Au6In2Sn (C2/m)

The starting structure is a calculated one from the Alexandria database (agm005632348).

Structure relaxed by r2SCAN in our DFT code. Relaxed separately: PBEsol (our DFT code), the machine-learned potential PET-OMat-S and LDA (VASP).

Computing times, on virtual CPUs of a shared AMD EPYC server
Method | k-points | One run
r2SCAN (our DFT code) | 7×7×7 | 2.5 min on 1 CPU
r2SCAN (VASP) | 7×7×7 | not given
PBEsol (our DFT code) | 7×7×7 | 91 s on 1 CPU
LDA (VASP) | 7×7×7 | not given
r2SCAN+rVV10 (VASP) | 7×7×7 | not given
HSE06 (our DFT code) | 7×7×7 | 2.2 min on 12 CPUs
HISS (our DFT code) | 7×7×7 | 55 s on 12 CPUs
PET-OMat-S | n/a | under 1 s on 1 CPU
One run is the wall time to compute the 9-atom cell from scratch, at fixed geometry with those k-points, plus any analysis of its bands, orbitals and charges, which differs between methods.

The density of states is a broadened average over interpolated bands, and can be 20% or more from the value at the Fermi level itself.

data_Au6In2Sn
_symmetry_space_group_name_H-M 'C2/m'
_symmetry_Int_Tables_number 12
_cell_length_a 4.923
_cell_length_b 16.842
_cell_length_c 4.919
_cell_angle_alpha 90
_cell_angle_beta 118.4
_cell_angle_gamma 90
loop_
_atom_site_label
_atom_site_fract_x
_atom_site_fract_y
_atom_site_fract_z
In1 0 0.3302 0
Sn1 0 0 0.5
Au1 0.3348 0 0.1655
Au2 0.1663 0.165 0.3321

Property | r2SCAN | PBEsol | PET-OMat-S | LDA
Formation energy (eV/atom) | −0.119 | −0.122 | −0.132 | −0.126
Volume per atom (Å³) | 19.93 | 19.08 | 20.30 | 18.59
Density of states at E_F (states/eV per atom) | 0.29 | 0.31 | n/a | 0.31
Highest phonon at Γ (cm⁻¹) | n/a | 148 | 135 | n/a

It has no band gap in r2SCAN. It has none in HSE06 or HISS either.

At 0 K, PBEsol finds almost no stiffness against one strain.